Cubic Cs2InTiH6 from first principles

Cs2InTiH6 was derived from Cs2InAlH6 (Fm-3m) by replacing Al by Ti.

Method
The geometry is from PBEsol (VASP, 520 eV cutoff) under symmetry constraints. Values from the machine-learned potential MACE-MPA-0 follow a separate relaxation.

Computing times, on virtual CPUs of a shared server
Method | k-points | One run
PBEsol (VASP) | 6×6×6 | 2 min on 1 CPU
r2SCAN (VASP) | 6×6×6 | 6.1 min on 1 CPU
HSE06 (VASP) | 3×3×3 | 5.4 min on 4 CPUs
MACE-MPA-0 | n/a | under 1 s on 1 CPU
One run is the wall time to compute the 10-atom cell from scratch, at fixed geometry with those k-points, plus any analysis of its bands, orbitals and charges, which differs between methods.

A machine-learned potential finds that this structure, once disturbed, distorts and gains at least 37 meV per atom. The density of states is a broadened average over interpolated bands, and can be 20% or more from the value at the Fermi level itself. Bulk Cs2InTiH6 was computed with parallel spins. At its relaxed geometry under PBEsol, one antiparallel start ends about 25 meV per magnetic atom higher, and no other order was tried.

Structure
The crystal is cubic (Fm-3m). Its primitive cell in POSCAR format:
Cs2InTiH6
1.0
0 4.4107 4.4107
4.4107 0 4.4107
4.4107 4.4107 0
H Ti In Cs
6 1 1 2
Direct
0.2839 0.7161 0.7161
0.2839 0.7161 0.2839
0.7161 0.2839 0.7161
0.7161 0.7161 0.2839
0.2839 0.2839 0.7161
0.7161 0.2839 0.2839
0.5 0.5 0.5
0 0 0
0.25 0.25 0.25
0.75 0.75 0.75

Properties
Property | PBEsol | MACE-MPA-0
Formation energy (eV/atom) | −0.024 | −0.069
Spin moment per atom (μB) | 0.10 | n/a
Volume per atom (Å³) | 17.16 | 18.54
Bulk modulus (GPa) | n/a | 23
Density of states at E_F (states/eV per atom) | 0.64 | n/a

It has no band gap in PBEsol, and the states at the Fermi level are mainly Ti d.

Stability
At 0 K, MACE-MPA-0 finds it unstable, with imaginary vibration in a supercell of 80 atoms (down to 90i cm⁻¹).